Relaxed structures: Ga2AlN3

The amount of C in Ga2AlN3 was varied, by putting it in place of one N atom (site 2 of 2) in cells of 30 and 12 atoms. In each cell the atoms and the lattice relaxed.

C substituting for N (site 2 of 2) in Ga2AlN3 (Immm), 6.67% C, relaxed in r2SCAN (VASP):
{"group": "C2/m", "cell": {"a": 9.783, "b": 8.859, "c": 7.227, "beta": 119.13}, "sites": [["Al", "2c", 0, 0, 0.5], ["Al", "4i", 0.0993, 0.5, 0.8991], ["Al", "4i", 0.2013, 0, 0.3018], ["C", "2a", 0, 0, 0], ["Ga", "4h", 0, 0.3325, 0.5], ["Ga", "8j", 0.0992, 0.1661, 0.9003], ["Ga", "8j", 0.1995, 0.3328, 0.2995], ["N", "4g", 0, 0.3421, 0], ["N", "4i", 0.1003, 0.5, 0.4007], ["N", "4i", 0.2001, 0, 0.7984], ["N", "8j", 0.1022, 0.1611, 0.4042], ["N", "8j", 0.1962, 0.3377, 0.7989]]}

C substituting for N (site 2 of 2) in Ga2AlN3 (Immm), 6.67% C, relaxed in PBEsol (Quantum ESPRESSO):
{"group": "C2/m", "cell": {"a": 9.788, "b": 8.858, "c": 7.229, "beta": 119.15}, "sites": [["Al", "2c", 0, 0, 0.5], ["Al", "4i", 0.0994, 0.5, 0.8991], ["Al", "4i", 0.2018, 0, 0.3025], ["C", "2a", 0, 0, 0], ["Ga", "4h", 0, 0.3322, 0.5], ["Ga", "8j", 0.0994, 0.1661, 0.9007], ["Ga", "8j", 0.1994, 0.3325, 0.2994], ["N", "4g", 0, 0.3417, 0], ["N", "4i", 0.1001, 0.5, 0.4004], ["N", "4i", 0.2004, 0, 0.7986], ["N", "8j", 0.1023, 0.1614, 0.4044], ["N", "8j", 0.1962, 0.3374, 0.7987]]}

C substituting for N (site 2 of 2) in Ga2AlN3 (Immm), 6.67% C, relaxed in LDA (CP2K):
{"group": "C2/m", "cell": {"a": 9.73, "b": 8.81, "c": 7.187, "beta": 119.14}, "sites": [["Al", "2c", 0, 0, 0.5], ["Al", "4i", 0.0993, 0.5, 0.8993], ["Al", "4i", 0.2012, 0, 0.3017], ["C", "2a", 0, 0, 0], ["Ga", "4h", 0, 0.3324, 0.5], ["Ga", "8j", 0.0993, 0.166, 0.9007], ["Ga", "8j", 0.1994, 0.3325, 0.2995], ["N", "4g", 0, 0.3421, 0], ["N", "4i", 0.1002, 0.5, 0.4005], ["N", "4i", 0.2004, 0, 0.7987], ["N", "8j", 0.1023, 0.1609, 0.4043], ["N", "8j", 0.1961, 0.3379, 0.7988]]}

C substituting for N (site 2 of 2) in Ga2AlN3 (Immm), 16.7% C, relaxed in r2SCAN (VASP):
{"group": "C2/m", "cell": {"a": 5.131, "b": 8.926, "c": 5.174, "beta": 110.58}, "sites": [["Al", "4i", 0.2475, 0, 0.2512], ["C", "2b", 0, 0.5, 0], ["Ga", "8j", 0.2455, 0.3321, 0.2482], ["N", "2c", 0, 0, 0.5], ["N", "4g", 0, 0.1582, 0], ["N", "4h", 0, 0.3361, 0.5]]}

C substituting for N (site 2 of 2) in Ga2AlN3 (Immm), 16.7% C, relaxed in PBEsol (Quantum ESPRESSO):
{"group": "C2/m", "cell": {"a": 5.132, "b": 8.924, "c": 5.172, "beta": 110.57}, "sites": [["Al", "4i", 0.247, 0, 0.2524], ["C", "2b", 0, 0.5, 0], ["Ga", "8j", 0.2458, 0.332, 0.2476], ["N", "2c", 0, 0, 0.5], ["N", "4g", 0, 0.1584, 0], ["N", "4h", 0, 0.336, 0.5]]}

C substituting for N (site 2 of 2) in Ga2AlN3 (Immm), 16.7% C, relaxed in LDA (CP2K):
{"group": "C2/m", "cell": {"a": 5.101, "b": 8.871, "c": 5.14, "beta": 110.53}, "sites": [["Al", "4i", 0.2474, 0, 0.2515], ["C", "2b", 0, 0.5, 0], ["Ga", "8j", 0.246, 0.3322, 0.2476], ["N", "2c", 0, 0, 0.5], ["N", "4g", 0, 0.158, 0], ["N", "4h", 0, 0.3364, 0.5]]}
